Relaxed structures: Al4As3P

One point defect at a time was put into Al4As3P: Al-on-P antisite; As interstitial. The perfect cell has 64 atoms. Its lattice was held, and the atoms relaxed.

A neutral Al-on-P antisite in Al4As3P (P-43m), 64-atom cell, spin-polarized, relaxed in PBEsol (VASP):
{"group": "P-43m", "cell": {"a": 11.255}, "sites": [["Al", "1a", 0, 0, 0], ["Al", "4e", 0.1312, 0.1312, 0.1312], ["Al", "4e", 0.3772, 0.3772, 0.6228], ["Al", "12i", 0.1227, 0.1227, 0.6223], ["Al", "12i", 0.1232, 0.3786, 0.3786], ["As", "12i", 0.0007, 0.2529, 0.7471], ["As", "12i", 0.2501, 0.2501, 0.5], ["P", "1b", 0.5, 0.5, 0.5], ["P", "3c", 0, 0.5, 0.5], ["P", "3d", 0, 0, 0.5]]}

A neutral As interstitial in Al4As3P (P-43m), 64-atom cell, spin-polarized, relaxed in PBEsol (VASP):
65
Lattice="0 -11.2546 0 -11.2546 0 0 0 0 -11.2546" pbc="T T T"
Al -5.62 -11.228 -11.223
Al -8.458 -8.509 -11.207
Al -2.837 -8.444 -11.223
Al -5.555 -5.607 -11.207
Al -0.027 -11.09 -11.097
Al -2.975 -2.783 -11.097
P -4.223 -9.842 -9.856
As -7.019 -7.046 -9.865
As -1.368 -6.988 -9.914
P -9.853 -4.212 -9.899
As -7.076 -1.442 -9.914
P -9.831 -9.811 -9.766
P -4.253 -4.234 -9.766
As -1.437 -1.373 -9.807
Al -5.596 -8.469 -8.468
Al -11.248 -8.431 -8.491
Al -8.466 -5.598 -8.523
Al -2.8 -5.61 -8.477
Al -11.226 -2.838 -8.497
Al -5.634 -2.816 -8.491
Al -8.454 -0.009 -8.477
Al -2.865 -11.199 -8.432
As -7.022 -9.878 -7.056
As -9.823 -7.065 -7.101
As -4.186 -7.042 -7.056
As -7 -4.242 -7.101
As -1.41 -9.805 -7.04
As -1.39 -4.211 -7.042
As -9.853 -1.42 -7.042
As -4.26 -1.4 -7.04
Al -11.239 -5.686 -5.695
Al -8.379 -2.826 -5.695
Al -11.206 -11.186 -5.644
Al -5.623 -11.238 -5.579
Al -8.445 -8.478 -5.643
Al -2.827 -8.441 -5.579
Al -5.586 -5.62 -5.643
Al -2.878 -2.858 -5.644
P -9.401 -4.664 -4.641
P -9.847 -9.825 -4.25
As -6.89 -7.174 -4.275
P -4.24 -4.217 -4.25
As -1.525 -1.285 -4.342
P -4.214 -9.85 -4.235
As -1.394 -7 -4.189
As -7.065 -1.416 -4.189
Al -8.266 -5.798 -2.85
Al -8.503 -11.199 -2.845
Al -2.879 -11.185 -2.838
Al -11.22 -8.474 -2.838
Al -5.541 -8.524 -2.814
Al -2.866 -5.562 -2.845
Al -5.591 -2.845 -2.838
As -10.101 -3.964 -2.598
Al -0.496 -2.314 -2.467
As -7.033 -9.86 -1.412
As -1.423 -9.83 -1.407
As -9.8 -7.101 -1.415
As -4.204 -7.031 -1.412
As -6.963 -4.264 -1.415
As -4.235 -1.387 -1.407
As -1.62 -4.156 -1.27
As -9.908 -1.19 -1.27
Al -11.192 -5.548 -0.098
Al -8.516 -2.872 -0.098
